Trigonal HfTa2W3 from first principles

HfTa2W3 was modelled from TiTa2W3 (P-3m1; itself made from Ta by substitution) by replacing Ti by Hf.

Method
r2SCAN: meta-GGA DFT (our DFT code), gave the structure
PBEsol: plane-wave DFT (our DFT code), relaxed for itself

Computing times, on virtual CPUs of a shared AMD EPYC server
Method | k-points | One run
r2SCAN (our DFT code) | 10×10×8 | 65 s on 1 CPU
PBEsol (our DFT code) | 10×10×8 | 37 s on 1 CPU
SCAN+rVV10 (VASP) | 10×10×8 | not given
r2SCAN+SOC (our DFT code) | 10×10×8 | 74 s on 2 CPUs
HSE06 (our DFT code) | 8×8×7 | 53 s on 6 CPUs
One run is the wall time to compute the 6-atom cell from scratch, at fixed geometry with those k-points, plus any analysis of its bands, orbitals and charges, which differs between methods.

The plasma energy is the unscreened one, from the bands' slopes on the Fermi surface, which was sampled on a fine grid of its own, and not on the k-mesh. It is not the plasmon's energy, which is shifted by transitions between bands. Among metals that have been measured, Drude fits to optical data mostly come within 10% of such values for simple and noble metals. They are up to about 40% lower for transition metals and their compounds, and lower still for strongly correlated ones. The mean over directions is a root mean square. Spin-orbit coupling can matter with Hf, Ta and W: in tests on metals with 5d elements, it lowered the plasma energy by 5% typically and 17% at most. The resistivity is only the part that phonons cause in a perfect, ordered crystal, by the Boltzmann equation with harmonic phonons and no thermal expansion. In tests, half of 74 compounds measured 1.1 to 2 times r2SCAN's value, or 1.2 to 2.1 times PBEsol's, in part from their defects. A quarter measured more, carbides often several times as much, and a few about a third less than was computed. Spin-orbit coupling is left out, and can matter with Hf or Ta or W: in tests with Ta, W, Re, Ir and Pt, leaving it out put the resistivity 4 to 36% low. The mean over directions is the inverse of the mean conductivity, and is near a polycrystal's value.

Properties
Property | Method and value
Formation energy (eV/atom) | r2SCAN gives 0.052, PBEsol gives 0.033
Volume per atom (Å³) | r2SCAN gives 17.22, PBEsol gives 16.90
Resistivity from phonons at 300 K (mean over directions), in μΩ cm | r2SCAN gives 19.9, PBEsol gives 16.2
Drude plasma energy (mean over directions), in eV | r2SCAN gives 6.02, PBEsol gives 6.48

It has no band gap in r2SCAN, and the states at the Fermi level are mainly Ta d and W d. It has none in HSE06 either.

Stability
At 0 K, r2SCAN finds no imaginary vibration in a supercell of 108 atoms. In r2SCAN it is unstable against its elements.

Structure
The crystal is trigonal (P-3m1). Its primitive cell in JSON:
{"lattice_angstrom": [[4.618, 0.0, 0.0], [-2.309, 3.9993, 0.0], [0.0, 0.0, 5.5953]], "species": ["Hf", "Ta", "Ta", "W", "W", "W"], "fractional": [[0.0, 0.0, 0.0], [0.6667, 0.3333, 0.1743], [0.3333, 0.6667, 0.8257], [0.6667, 0.3333, 0.6658], [0.0, 0.0, 0.5], [0.3333, 0.6667, 0.3342]]}